Relaxed structures: Mo3VS7Se

Hydrostatic pressure was applied to Mo3VS7Se. The atoms and the lattice relaxed at each pressure.

Mo3VS7Se (Cm), at 2 GPa, relaxed in PBE+D3(BJ):
{"group": "Cm", "cell": {"a": 24.065, "b": 3.145, "c": 5.448, "beta": 103.03}, "sites": [["Mo", "2a", 0.1226, 0, 0.4519], ["Mo", "2a", 0.3759, 0.5, 0.5422], ["Mo", "2a", 0.3761, 0, 0.0419], ["S", "2a", 0.0571, 0.5, 0.2186], ["S", "2a", 0.0604, 0, 0.7349], ["S", "2a", 0.1881, 0.5, 0.3484], ["S", "2a", 0.3092, 0, 0.642], ["S", "2a", 0.3096, 0.5, 0.1428], ["S", "2a", 0.4425, 0, 0.7743], ["S", "2a", 0.4426, 0.5, 0.2757], ["Se", "2a", 0.1933, 0, 0.8668], ["V", "2a", 0.1224, 0.5, 0.9604]]}

Mo3VS7Se (Cm), at 4 GPa, relaxed in PBE+D3(BJ):
{"group": "Cm", "cell": {"a": 23.69, "b": 3.128, "c": 5.418, "beta": 103.18}, "sites": [["Mo", "2a", 0.1228, 0, 0.4518], ["Mo", "2a", 0.3758, 0.5, 0.5422], ["Mo", "2a", 0.376, 0, 0.0418], ["S", "2a", 0.0562, 0.5, 0.2174], ["S", "2a", 0.0594, 0, 0.7339], ["S", "2a", 0.1894, 0.5, 0.3495], ["S", "2a", 0.3079, 0, 0.6407], ["S", "2a", 0.3084, 0.5, 0.1416], ["S", "2a", 0.4436, 0, 0.7753], ["S", "2a", 0.4437, 0.5, 0.2769], ["Se", "2a", 0.1944, 0, 0.8681], ["V", "2a", 0.1225, 0.5, 0.9608]]}

Mo3VS7Se (Cm), at 6 GPa, relaxed in PBE+D3(BJ):
{"group": "Cm", "cell": {"a": 23.398, "b": 3.112, "c": 5.391, "beta": 103.28}, "sites": [["Mo", "2a", 0.1229, 0, 0.4517], ["Mo", "2a", 0.3757, 0.5, 0.5422], ["Mo", "2a", 0.3759, 0, 0.0418], ["S", "2a", 0.0554, 0.5, 0.2163], ["S", "2a", 0.0586, 0, 0.7329], ["S", "2a", 0.1904, 0.5, 0.3503], ["S", "2a", 0.3069, 0, 0.6398], ["S", "2a", 0.3075, 0.5, 0.1407], ["S", "2a", 0.4444, 0, 0.7762], ["S", "2a", 0.4445, 0.5, 0.2781], ["Se", "2a", 0.1952, 0, 0.869], ["V", "2a", 0.1226, 0.5, 0.961]]}
